Relaxed structures: CoSi2

In CoSi2, every Co atom was replaced by Ni, Ru or Ir. Each began in the structure of CoSi2, and the atoms and the lattice relaxed within its symmetry.

CoSi2 (Fm-3m), relaxed in WC (Quantum ESPRESSO):
{"group": "Fm-3m", "cell": {"a": 5.32}, "sites": [["Co", "4a", 0, 0, 0], ["Si", "8c", 0.25, 0.25, 0.25]]}

CoSi2 (Fm-3m), relaxed in rSCAN (GPAW):
{"group": "Fm-3m", "cell": {"a": 5.324}, "sites": [["Co", "4a", 0, 0, 0], ["Si", "8c", 0.25, 0.25, 0.25]]}

NiSi2 (Fm-3m), relaxed in rSCAN (GPAW):
{"group": "Fm-3m", "cell": {"a": 5.393}, "sites": [["Ni", "4a", 0, 0, 0], ["Si", "8c", 0.25, 0.25, 0.25]]}

RuSi2 (Fm-3m), unstable to distortion according to a learned potential, relaxed in r2SCAN (VASP):
{"group": "Fm-3m", "cell": {"a": 5.636}, "sites": [["Ru", "4a", 0, 0, 0], ["Si", "8c", 0.25, 0.25, 0.25]]}

RuSi2 (Fm-3m), unstable to distortion according to a learned potential, relaxed in rSCAN (GPAW):
{"group": "Fm-3m", "cell": {"a": 5.644}, "sites": [["Ru", "4a", 0, 0, 0], ["Si", "8c", 0.25, 0.25, 0.25]]}

IrSi2 (Fm-3m), relaxed in WC (Quantum ESPRESSO):
{"group": "Fm-3m", "cell": {"a": 5.69}, "sites": [["Ir", "4a", 0, 0, 0], ["Si", "8c", 0.25, 0.25, 0.25]]}

IrSi2 (Fm-3m), relaxed in rSCAN (GPAW):
{"group": "Fm-3m", "cell": {"a": 5.684}, "sites": [["Ir", "4a", 0, 0, 0], ["Si", "8c", 0.25, 0.25, 0.25]]}

IrSi2 (Fm-3m), relaxed in LDA (SIESTA):
{"group": "Fm-3m", "cell": {"a": 5.652}, "sites": [["Ir", "4a", 0, 0, 0], ["Si", "8c", 0.25, 0.25, 0.25]]}

IrSi2 (Fm-3m), held on the lattice of CoSi2, relaxed in r2SCAN (VASP):
{"group": "Fm-3m", "cell": {"a": 5.313}, "sites": [["Ir", "4a", 0, 0, 0], ["Si", "8c", 0.25, 0.25, 0.25]]}

IrSi2 (Fm-3m), held on the lattice of CoSi2, relaxed in PBEsol (VASP):
{"group": "Fm-3m", "cell": {"a": 5.313}, "sites": [["Ir", "4a", 0, 0, 0], ["Si", "8c", 0.25, 0.25, 0.25]]}

IrSi2 (Fm-3m), held on the lattice of CoSi2, relaxed in rSCAN (GPAW):
{"group": "Fm-3m", "cell": {"a": 5.324}, "sites": [["Ir", "4a", 0, 0, 0], ["Si", "8c", 0.25, 0.25, 0.25]]}

IrSi2 (Fm-3m), held on the lattice of CoSi2, relaxed in LDA (SIESTA):
{"group": "Fm-3m", "cell": {"a": 5.282}, "sites": [["Ir", "4a", 0, 0, 0], ["Si", "8c", 0.25, 0.25, 0.25]]}
